Relaxed structures: TeSe2

A uniaxial stress strained TeSe2 along [010]. Positive strain is tensile. Indices refer to the conventional cell of the ordered crystal (C2). On the hexagonal axes of the simpler crystal in which Se and Te aren't told apart, [010] is of the type <11-20>. The atoms and the rest of the lattice relaxed, so that the only stress is the imposed one.

TeSe2 (C2), relaxed in optB88-vdW (SIESTA) (doubtful: it relaxed to a cell whose proportions differ from the given one's by over 8%):
{"group": "C2", "cell": {"a": 7.594, "b": 4.201, "c": 5.498, "beta": 91.38}, "sites": [["Se", "4c", 0.1228, 0.614, 0.663], ["Te", "2a", 0, 0.0334, 0]]}

TeSe2 (C2), -1% uniaxial strain along [010], relaxed in HSE06+D3 (VASP):
{"group": "C2", "cell": {"a": 8.051, "b": 4.333, "c": 5.215, "beta": 91.64}, "sites": [["Se", "4c", 0.1089, 0.6306, 0.6592], ["Te", "2a", 0, 0.0002, 0]]}

TeSe2 (C2), -1% uniaxial strain along [010], relaxed in rVV10 (VASP) (doubtful: it relaxed to a cell whose proportions differ from the given one's by over 8%):
{"group": "C2", "cell": {"a": 7.565, "b": 4.23, "c": 5.49, "beta": 91.41}, "sites": [["Se", "4c", 0.1214, 0.6195, 0.6619], ["Te", "2a", 0, 0.0224, 0]]}

TeSe2 (C2), -1% uniaxial strain along [010], relaxed in r2SCAN+D3(BJ) (our DFT code):
{"group": "C2", "cell": {"a": 7.677, "b": 4.232, "c": 5.336, "beta": 91.38}, "sites": [["Se", "4c", 0.1146, 0.6259, 0.6599], ["Te", "2a", 0, 0.0097, 0]]}

TeSe2 (C2), -2% uniaxial strain along [010], relaxed in HSE06+D3 (VASP):
{"group": "C2", "cell": {"a": 8.087, "b": 4.29, "c": 5.22, "beta": 91.86}, "sites": [["Se", "4c", 0.1086, 0.6294, 0.6593], ["Te", "2a", 0, 0.0026, 0]]}

TeSe2 (C2), -2% uniaxial strain along [010], relaxed in rVV10 (VASP) (doubtful: it relaxed to a cell whose proportions differ from the given one's by over 8%):
{"group": "C2", "cell": {"a": 7.586, "b": 4.187, "c": 5.501, "beta": 91.69}, "sites": [["Se", "4c", 0.1213, 0.6181, 0.6621], ["Te", "2a", 0, 0.0252, 0]]}

TeSe2 (C2), -2% uniaxial strain along [010], relaxed in r2SCAN+D3(BJ) (our DFT code):
{"group": "C2", "cell": {"a": 7.709, "b": 4.189, "c": 5.344, "beta": 91.63}, "sites": [["Se", "4c", 0.1143, 0.6246, 0.66], ["Te", "2a", 0, 0.0122, 0]]}

TeSe2 (C2), -3% uniaxial strain along [010], relaxed in rVV10 (VASP) (doubtful: it relaxed to a cell whose proportions differ from the given one's by over 8%):
{"group": "C2", "cell": {"a": 7.613, "b": 4.145, "c": 5.514, "beta": 91.96}, "sites": [["Se", "4c", 0.121, 0.6167, 0.6621], ["Te", "2a", 0, 0.028, 0]]}

TeSe2 (C2), -3% uniaxial strain along [010], relaxed in r2SCAN+D3(BJ) (our DFT code):
{"group": "C2", "cell": {"a": 7.74, "b": 4.146, "c": 5.353, "beta": 91.87}, "sites": [["Se", "4c", 0.1141, 0.6232, 0.66], ["Te", "2a", 0, 0.0149, 0]]}

TeSe2 (C2), -3% uniaxial strain along [010], relaxed in optB88-vdW (SIESTA) (doubtful: it relaxed to a cell whose proportions differ from the given one's by over 8%):
{"group": "C2", "cell": {"a": 7.682, "b": 4.075, "c": 5.536, "beta": 92.34}, "sites": [["Se", "4c", 0.122, 0.6096, 0.6636], ["Te", "2a", 0, 0.0422, 0]]}

TeSe2 (C2), -3% uniaxial strain along [010], other dimensions held, relaxed in HSE06+D3 (VASP):
{"group": "C2", "cell": {"a": 8.019, "b": 4.246, "c": 5.207, "beta": 91.44}, "sites": [["Se", "4c", 0.1096, 0.6273, 0.6582], ["Te", "2a", 0, 0.0068, 0]]}

TeSe2 (C2), -3% uniaxial strain along [010], other dimensions held, relaxed in rVV10 (VASP) (doubtful: it relaxed to a cell whose proportions differ from the given one's by over 8%):
{"group": "C2", "cell": {"a": 7.533, "b": 4.145, "c": 5.477, "beta": 91.14}, "sites": [["Se", "4c", 0.1224, 0.6152, 0.6607], ["Te", "2a", 0, 0.0309, 0]]}

TeSe2 (C2), -3% uniaxial strain along [010], other dimensions held, relaxed in r2SCAN+D3(BJ) (our DFT code):
{"group": "C2", "cell": {"a": 7.647, "b": 4.146, "c": 5.327, "beta": 91.13}, "sites": [["Se", "4c", 0.1153, 0.622, 0.6589], ["Te", "2a", 0, 0.0175, 0]]}
